Relaxed structures: HfZrSe3Te

In HfZrSe3Te, every Hf atom was replaced by Ti or Sn. Each began in the structure of HfZrSe3Te, and the atoms and the lattice relaxed within its symmetry.

TiZrSe3Te (P21/m), held on the lattice of HfZrSe3Te, relaxed in PBE+D3(BJ) (VASP):
{"group": "P2_1/m", "cell": {"a": 9.03, "b": 3.754, "c": 9.036, "beta": 92.63}, "sites": [["Se", "2e", 0.0809, 0.75, 0.1757], ["Se", "2e", 0.3307, 0.25, 0.9141], ["Se", "2e", 0.413, 0.25, 0.3381], ["Te", "2e", 0.1747, 0.75, 0.5951], ["Ti", "2e", 0.13, 0.25, 0.3655], ["Zr", "2e", 0.3733, 0.75, 0.1262]]}
